SnPd3Te6 (R3m)

SnPd3Te6 was modelled from Pt2Te3 (R-3m) by replacing 75% of the Pt by Pd in an ordered pattern, then replacing Pt by Sn.

The geometry is from PBEsol (VASP, 450 eV cutoff) under symmetry constraints. Values from the machine-learned potential MACE-MPA-0 follow a separate relaxation.

Computing times, on virtual CPUs of a shared Intel Xeon server
Method | k-points | One run
PBEsol (VASP) | 9×9×2 | 3.1 min on 2 CPUs
r2SCAN (VASP) | 9×9×2 | 5.1 min on 4 CPUs
MACE-MPA-0 | n/a | under 1 s on 1 CPU
One run is the wall time to compute the 10-atom cell from scratch, at fixed geometry with those k-points, plus any analysis of its bands, orbitals and charges, which differs between methods.

The density of states is a broadened average over interpolated bands, and can be 20% or more from the value at the Fermi level itself.

The crystal is trigonal, R3m (No. 160, hexagonal axes), with a = 4.044 Å, c = 51.463 Å. Its sites are Te 3a (0, 0, 0.2586), 3a (0, 0, 0.7433), 3a (0, 0, 0.3575), 3a (0, 0, 0.6444), 3a (0, 0, 0.4561), 3a (0, 0, 0.5475); Pd 3a (0, 0, 0.0501), 3a (0, 0, 0.9520), 3a (0, 0, 0.1475); Sn 3a (0, 0, 0.8429).

At 0 K, MACE-MPA-0 finds no imaginary vibration in a supercell of 40 atoms.

Property | PBEsol | MACE-MPA-0
Formation energy (eV/atom) | −0.323 | −0.329
Volume per atom (Å³) | 24.29 | 25.63
Bulk modulus (GPa) | n/a | 43
Density of states at E_F (states/eV per atom) | 0.48 | n/a

It has no band gap in PBEsol, and the states at the Fermi level are mainly Te p and Pd d.